Relaxed structures: Mg2IrCuO6

In Mg2IrCuO6, one Cu atom in 4 was replaced by Ni or Cd. All runs used one cell of 40 atoms, in which the atoms and the lattice relaxed.

Mg2IrCuO6 (R3), relaxed in r2SCAN+rVV10:
{"group": "R3", "cell": {"a": 5.074, "c": 13.519}, "sites": [["Cu", "3a", 0, 0, 0.9977], ["Ir", "3a", 0, 0, 0.4895], ["Mg", "3a", 0, 0, 0.2853], ["Mg", "3a", 0, 0, 0.7894], ["O", "9b", 0.0373, 0.3469, 0.5591], ["O", "9b", 0.0403, 0.6759, 0.0623]]}

Mg2IrCuO6 (R3), relaxed in HSE06:
{"group": "R3", "cell": {"a": 5.085, "c": 13.584}, "sites": [["Cu", "3a", 0, 0, 0.0005], ["Ir", "3a", 0, 0, 0.5112], ["Mg", "3a", 0, 0, 0.2097], ["Mg", "3a", 0, 0, 0.7152], ["O", "9b", 0.0065, 0.7092, 0.6035], ["O", "9b", 0.0087, 0.3696, 0.7756]]}

Mg2IrCuO6 (R3), relaxed in HSEsol:
{"group": "R3", "cell": {"a": 5.044, "c": 13.414}, "sites": [["Cu", "3a", 0, 0, 0.0024], ["Ir", "3a", 0, 0, 0.5102], ["Mg", "3a", 0, 0, 0.2113], ["Mg", "3a", 0, 0, 0.715], ["O", "9b", 0.0102, 0.7098, 0.6038], ["O", "9b", 0.0129, 0.3726, 0.7746]]}

Ni substituting for Cu in Mg2IrCuO6 (R3), 1 in 4, spin-polarized, relaxed in r2SCAN (doubtful: the cells may be in different spin or electronic states, so their differences needn't come from the stated change):
{"group": "R3", "cell": {"a": 10.171, "c": 13.618}, "sites": [["Cu", "9b", 0.0005, 0.5015, 0.0025], ["Ir", "3a", 0, 0, 0.5126], ["Ir", "9b", 0.0001, 0.4988, 0.5107], ["Mg", "3a", 0, 0, 0.2112], ["Mg", "3a", 0, 0, 0.7148], ["Mg", "9b", 0.0001, 0.5001, 0.7146], ["Mg", "9b", 0.0004, 0.5015, 0.2107], ["Ni", "3a", 0, 0, 0.005], ["O", "9b", 0.0155, 0.8441, 0.4421], ["O", "9b", 0.0186, 0.3467, 0.4408], ["O", "9b", 0.02, 0.18, 0.9369], ["O", "9b", 0.023, 0.6832, 0.937], ["O", "9b", 0.1503, 0.0024, 0.605], ["O", "9b", 0.1525, 0.6723, 0.4396], ["O", "9b", 0.16, 0.4799, 0.9376], ["O", "9b", 0.1607, 0.147, 0.1063]]}

Ni substituting for Cu in Mg2IrCuO6 (R3), 1 in 4, spin-polarized, relaxed in PBEsol:
{"group": "R3", "cell": {"a": 10.162, "c": 13.488}, "sites": [["Cu", "9b", 0.1664, 0.3338, 0.335], ["Ir", "3a", 0, 0, 0.5119], ["Ir", "9b", 0.0002, 0.4996, 0.51], ["Mg", "3a", 0, 0, 0.2122], ["Mg", "3a", 0, 0, 0.7167], ["Mg", "9b", 0.0006, 0.5007, 0.7152], ["Mg", "9b", 0.1668, 0.8318, 0.5447], ["Ni", "3a", 0, 0, 0.0071], ["O", "9b", 0.0176, 0.846, 0.4416], ["O", "9b", 0.0199, 0.3453, 0.4412], ["O", "9b", 0.0203, 0.1765, 0.9386], ["O", "9b", 0.0218, 0.6809, 0.9365], ["O", "9b", 0.15, 0.003, 0.6048], ["O", "9b", 0.1529, 0.673, 0.4397], ["O", "9b", 0.1569, 0.1438, 0.1045], ["O", "9b", 0.1603, 0.4776, 0.9373]]}

Ni substituting for Cu in Mg2IrCuO6 (R3), 1 in 4, spin-polarized, relaxed in r2SCAN+rVV10 (doubtful: the cells may be in different spin or electronic states, so their differences needn't come from the stated change):
{"group": "R3", "cell": {"a": 10.145, "c": 13.559}, "sites": [["Cu", "9b", 0.0005, 0.5014, 0.0028], ["Ir", "3a", 0, 0, 0.5124], ["Ir", "9b", 0.0001, 0.4989, 0.5105], ["Mg", "3a", 0, 0, 0.2113], ["Mg", "3a", 0, 0, 0.715], ["Mg", "9b", 0.0001, 0.5001, 0.7147], ["Mg", "9b", 0.0003, 0.5014, 0.211], ["Ni", "3a", 0, 0, 0.0053], ["O", "9b", 0.0157, 0.8438, 0.4418], ["O", "9b", 0.0188, 0.3463, 0.4405], ["O", "9b", 0.0197, 0.1796, 0.9371], ["O", "9b", 0.0226, 0.6827, 0.9372], ["O", "9b", 0.1508, 0.0027, 0.6052], ["O", "9b", 0.1529, 0.6727, 0.4395], ["O", "9b", 0.1601, 0.4801, 0.9377], ["O", "9b", 0.1602, 0.1469, 0.1061]]}

Ni substituting for Cu in Mg2IrCuO6 (R3), 1 in 4, spin-polarized, relaxed in HSE06 (doubtful: the cells may be in different spin or electronic states, so their differences needn't come from the stated change):
{"group": "R3", "cell": {"a": 10.214, "c": 13.731}, "sites": [["Cu", "9b", 0.1656, 0.8318, 0.3299], ["Ir", "3a", 0, 0, 0.5155], ["Ir", "9b", 0.0008, 0.4986, 0.5111], ["Mg", "3a", 0, 0, 0.2134], ["Mg", "3a", 0, 0, 0.7151], ["Mg", "9b", 0.0006, 0.5035, 0.2096], ["Mg", "9b", 0.1671, 0.8327, 0.048], ["Ni", "3a", 0, 0, 0.0036], ["O", "9b", 0.0059, 0.1495, 0.6057], ["O", "9b", 0.0093, 0.8454, 0.4462], ["O", "9b", 0.0158, 0.3482, 0.4426], ["O", "9b", 0.0207, 0.183, 0.9345], ["O", "9b", 0.0265, 0.6886, 0.9362], ["O", "9b", 0.1485, 0.6687, 0.4399], ["O", "9b", 0.1587, 0.4791, 0.9369], ["O", "9b", 0.1656, 0.1479, 0.1086]]}

Ni substituting for Cu in Mg2IrCuO6 (R3), 1 in 4, spin-polarized, relaxed in HSEsol (doubtful: the cells may be in different spin or electronic states, so their differences needn't come from the stated change):
{"group": "R3", "cell": {"a": 10.135, "c": 13.577}, "sites": [["Cu", "9b", 0.1653, 0.8314, 0.3319], ["Ir", "3a", 0, 0, 0.5154], ["Ir", "9b", 0.0006, 0.4985, 0.5108], ["Mg", "3a", 0, 0, 0.214], ["Mg", "3a", 0, 0, 0.7156], ["Mg", "9b", 0.0007, 0.5035, 0.2101], ["Mg", "9b", 0.1669, 0.3341, 0.0483], ["Ni", "3a", 0, 0, 0.0044], ["O", "9b", 0.0052, 0.1494, 0.6059], ["O", "9b", 0.0099, 0.8452, 0.4456], ["O", "9b", 0.0174, 0.3483, 0.4417], ["O", "9b", 0.021, 0.182, 0.9346], ["O", "9b", 0.0266, 0.6874, 0.9362], ["O", "9b", 0.1483, 0.6697, 0.4391], ["O", "9b", 0.1575, 0.4787, 0.9367], ["O", "9b", 0.1645, 0.1469, 0.1077]]}

Cd substituting for Cu in Mg2IrCuO6 (R3), 1 in 4, relaxed in r2SCAN:
{"group": "R3", "cell": {"a": 10.266, "c": 13.747}, "sites": [["Cd", "3a", 0, 0, 0.9942], ["Cu", "9b", 0.0002, 0.5011, 0.9991], ["Ir", "3a", 0, 0, 0.5113], ["Ir", "9b", 0.1678, 0.3369, 0.8463], ["Mg", "3a", 0, 0, 0.2084], ["Mg", "3a", 0, 0, 0.7144], ["Mg", "9b", 0.0045, 0.5028, 0.2071], ["Mg", "9b", 0.1688, 0.3399, 0.0489], ["O", "9b", 0.0153, 0.3471, 0.4413], ["O", "9b", 0.0169, 0.199, 0.9366], ["O", "9b", 0.021, 0.6866, 0.9388], ["O", "9b", 0.021, 0.8484, 0.4406], ["O", "9b", 0.1513, 0.0076, 0.6032], ["O", "9b", 0.1539, 0.6678, 0.4454], ["O", "9b", 0.1653, 0.1585, 0.1119], ["O", "9b", 0.166, 0.4841, 0.9366]]}

Cd substituting for Cu in Mg2IrCuO6 (R3), 1 in 4, relaxed in PBEsol:
{"group": "R3", "cell": {"a": 10.28, "c": 13.721}, "sites": [["Cd", "3a", 0, 0, 0.9939], ["Cu", "9b", 0.0003, 0.501, 0.9978], ["Ir", "3a", 0, 0, 0.512], ["Ir", "9b", 0.1677, 0.3369, 0.8467], ["Mg", "3a", 0, 0, 0.2082], ["Mg", "3a", 0, 0, 0.7157], ["Mg", "9b", 0.0043, 0.503, 0.2071], ["Mg", "9b", 0.1688, 0.34, 0.0498], ["O", "9b", 0.0154, 0.348, 0.4414], ["O", "9b", 0.017, 0.1986, 0.9368], ["O", "9b", 0.0209, 0.8496, 0.4407], ["O", "9b", 0.0216, 0.6865, 0.9386], ["O", "9b", 0.1511, 0.0075, 0.6031], ["O", "9b", 0.1528, 0.667, 0.4453], ["O", "9b", 0.1654, 0.4838, 0.9364], ["O", "9b", 0.1657, 0.1581, 0.1116]]}

Cd substituting for Cu in Mg2IrCuO6 (R3), 1 in 4, relaxed in r2SCAN+rVV10:
{"group": "R3", "cell": {"a": 10.24, "c": 13.679}, "sites": [["Cd", "3a", 0, 0, 0.9938], ["Cu", "9b", 0.0001, 0.5011, 0.9997], ["Ir", "3a", 0, 0, 0.5108], ["Ir", "9b", 0.1679, 0.3369, 0.846], ["Mg", "3a", 0, 0, 0.2084], ["Mg", "3a", 0, 0, 0.7143], ["Mg", "9b", 0.0047, 0.5029, 0.2076], ["Mg", "9b", 0.1686, 0.3399, 0.049], ["O", "9b", 0.0158, 0.3469, 0.441], ["O", "9b", 0.0168, 0.1991, 0.9369], ["O", "9b", 0.0208, 0.6864, 0.939], ["O", "9b", 0.0212, 0.848, 0.4402], ["O", "9b", 0.1517, 0.0079, 0.6033], ["O", "9b", 0.1543, 0.6685, 0.4451], ["O", "9b", 0.1648, 0.1586, 0.1117], ["O", "9b", 0.1658, 0.4844, 0.9367]]}
